Tetragonal ZrTi2N3 from first principles

The starting structure is that of TiN (Fm-3m), with 1/3 of the Ti replaced by Zr in one ordered arrangement.

Structure relaxed by r2SCAN in our DFT code. Relaxed separately: the hybrid HSE06 (our DFT code), PBEsol (our DFT code) and the machine-learned potential PET-OMat-S.

Computing times, on virtual CPUs of a shared AMD EPYC server
Method | k-points | One run
r2SCAN (our DFT code) | 11×11×3 | 36 s on 1 CPU
r2SCAN (VASP) | 11×11×3 | not given
PBEsol (our DFT code) | 11×11×3 | 20 s on 1 CPU
mBEEF (VASP) | 11×11×3 | not given
r2SCAN+SOC (our DFT code) | 11×11×3 | 94 s on 1 CPU
HISS (our DFT code) | 10×10×3 | 43 s on 6 CPUs
HSE06 (our DFT code) | 10×10×3 | 44 s on 6 CPUs
PET-OMat-S | n/a | under 1 s on 1 CPU
One run is the wall time to compute the 12-atom cell from scratch, at fixed geometry with those k-points, plus any analysis of its bands, orbitals and charges, which differs between methods.

HSE06 tends to make a metal's bands too wide and its moments too large, so a GGA is often nearer to measurement. The density of states is a broadened average over interpolated bands, and can be 20% or more from the value at the Fermi level itself.

The crystal is tetragonal, P4/nmm (No. 129, origin choice 1), with a = 3.100 Å, c = 13.074 Å. Its sites are N 2c (0, 1/2, 0.2384), 2c (1/2, 0, 0.0795), 2c (1/2, 0, 0.4113); Ti 2c (1/2, 0, 0.2367), 2c (0, 1/2, 0.0803); Zr 2c (0, 1/2, 0.4060).

At 0 K, PBEsol finds no imaginary vibration at the zone centre.

Formation energy (eV/atom): r2SCAN gives −1.887, HSE06 gives −1.776, PBEsol gives −1.865, PET-OMat-S gives −1.741
Volume per atom (Å³): r2SCAN gives 10.47, HSE06 gives 10.29, PBEsol gives 10.25, PET-OMat-S gives 10.59
Bulk modulus (GPa): PBEsol gives 276, PET-OMat-S gives 244
Density of states within 0.4 eV of E_F (states/eV per atom): r2SCAN gives 0.39, HSE06 gives 0.30, PBEsol gives 0.39
Shear modulus (GPa): PBEsol gives 181, PET-OMat-S gives 141
Debye temperature from elasticity (K): PBEsol gives 822, PET-OMat-S gives 732
Highest phonon at Γ (cm⁻¹): PBEsol gives 613, PET-OMat-S gives 572

It has no band gap in r2SCAN, and the states at the Fermi level are mainly Ti d. It has none in HISS or HSE06 either.